Relaxed structures: K2O

In K2O, a fraction x of the K atoms was replaced by Na. Every composition used one cell of 12 atoms with 8 of these sites, and the atoms and the lattice relaxed.

K2O (P42/mnm), relaxed in HSE06 (VASP):
{"group": "P4_2/mnm", "cell": {"a": 6.091, "c": 4.196}, "sites": [["K", "4f", 0.189, 0.8109, 0.5], ["O", "2a", 0, 0, 0]]}

K2O (P42/mnm), relaxed in PBEsol (Quantum ESPRESSO):
{"group": "P4_2/mnm", "cell": {"a": 6.012, "c": 4.147}, "sites": [["K", "4f", 0.1891, 0.8109, 0.5], ["O", "2a", 0, 0, 0]]}

K2O (P42/mnm), relaxed in optB88-vdW (SIESTA):
{"group": "P4_2/mnm", "cell": {"a": 6.045, "c": 4.203}, "sites": [["K", "4f", 0.1896, 0.8104, 0.5], ["O", "2a", 0, 0, 0]]}

K7NaO4 (Imm2), relaxed in PBEsol (Quantum ESPRESSO):
{"group": "Imm2", "cell": {"a": 8.147, "b": 8.547, "c": 8.185}, "sites": [["K", "2a", 0, 0, 0.3097], ["K", "2b", 0, 0.5, 0.197], ["K", "2b", 0, 0.5, 0.8202], ["K", "8e", 0.2482, 0.3102, 0.4902], ["Na", "2a", 0, 0, 0.6883], ["O", "2a", 0, 0, 0.979], ["O", "2b", 0, 0.5, 0.5102], ["O", "4c", 0.2379, 0, 0.5173]]}

K7NaO4 (Imm2), relaxed in optB88-vdW (SIESTA):
{"group": "Imm2", "cell": {"a": 8.252, "b": 8.594, "c": 8.23}, "sites": [["K", "2a", 0, 0, 0.3092], ["K", "2b", 0, 0.5, 0.198], ["K", "2b", 0, 0.5, 0.8208], ["K", "8e", 0.2482, 0.3096, 0.4882], ["Na", "2a", 0, 0, 0.6889], ["O", "2a", 0, 0, 0.9791], ["O", "2b", 0, 0.5, 0.5113], ["O", "4c", 0.2371, 0, 0.5199]]}

KNaO (Cmmm), relaxed in HSE06 (VASP):
{"group": "Cmmm", "cell": {"a": 7.27, "b": 8.907, "c": 3.861}, "sites": [["K", "4i", 0, 0.309, 0], ["Na", "4h", 0.1882, 0, 0.5], ["O", "2a", 0, 0, 0], ["O", "2c", 0, 0.5, 0.5]]}

KNaO (Cmmm), relaxed in PBEsol (Quantum ESPRESSO):
{"group": "Cmmm", "cell": {"a": 7.288, "b": 8.81, "c": 3.838}, "sites": [["K", "4i", 0, 0.3085, 0], ["Na", "4h", 0.1886, 0, 0.5], ["O", "2a", 0, 0, 0], ["O", "2c", 0, 0.5, 0.5]]}

KNaO (Cmmm), relaxed in r2SCAN (VASP):
{"group": "Cmmm", "cell": {"a": 7.219, "b": 8.914, "c": 3.85}, "sites": [["K", "4i", 0, 0.3086, 0], ["Na", "4h", 0.1881, 0, 0.5], ["O", "2a", 0, 0, 0], ["O", "2c", 0, 0.5, 0.5]]}

KNaO (Cmmm), relaxed in optB88-vdW (SIESTA):
{"group": "Cmmm", "cell": {"a": 7.308, "b": 8.881, "c": 3.875}, "sites": [["K", "4i", 0, 0.3079, 0], ["Na", "4h", 0.1887, 0, 0.5], ["O", "2a", 0, 0, 0], ["O", "2c", 0, 0.5, 0.5]]}

KNa3O2 (Imma), relaxed in PBEsol (Quantum ESPRESSO):
{"group": "Imma", "cell": {"a": 7.356, "b": 7.387, "c": 8.16}, "sites": [["K", "4e", 0, 0.25, 0.7065], ["Na", "4e", 0, 0.25, 0.3205], ["Na", "8f", 0.1906, 0, 0], ["O", "4b", 0, 0, 0.5], ["O", "4e", 0, 0.25, 0.0328]]}

KNa3O2 (Imma), relaxed in r2SCAN (VASP):
{"group": "Imma", "cell": {"a": 7.291, "b": 7.374, "c": 8.19}, "sites": [["K", "4e", 0, 0.25, 0.709], ["Na", "4e", 0, 0.25, 0.3235], ["Na", "8f", 0.1892, 0, 0], ["O", "4b", 0, 0, 0.5], ["O", "4e", 0, 0.25, 0.0371]]}

KNa3O2 (Imma), relaxed in optB88-vdW (SIESTA):
{"group": "Imma", "cell": {"a": 7.384, "b": 7.449, "c": 8.22}, "sites": [["K", "4e", 0, 0.25, 0.7077], ["Na", "4e", 0, 0.25, 0.3213], ["Na", "8f", 0.1905, 0, 0], ["O", "4b", 0, 0, 0.5], ["O", "4e", 0, 0.25, 0.0346]]}

Na2O (P42/mnm), relaxed in HSE06 (VASP):
{"group": "P4_2/mnm", "cell": {"a": 5.206, "c": 3.643}, "sites": [["Na", "4f", 0.19, 0.81, 0.5], ["O", "2a", 0, 0, 0]]}

Na2O (P42/mnm), relaxed in optB88-vdW (SIESTA):
{"group": "P4_2/mnm", "cell": {"a": 5.259, "c": 3.669}, "sites": [["Na", "4f", 0.1907, 0.8093, 0.5], ["O", "2a", 0, 0, 0]]}
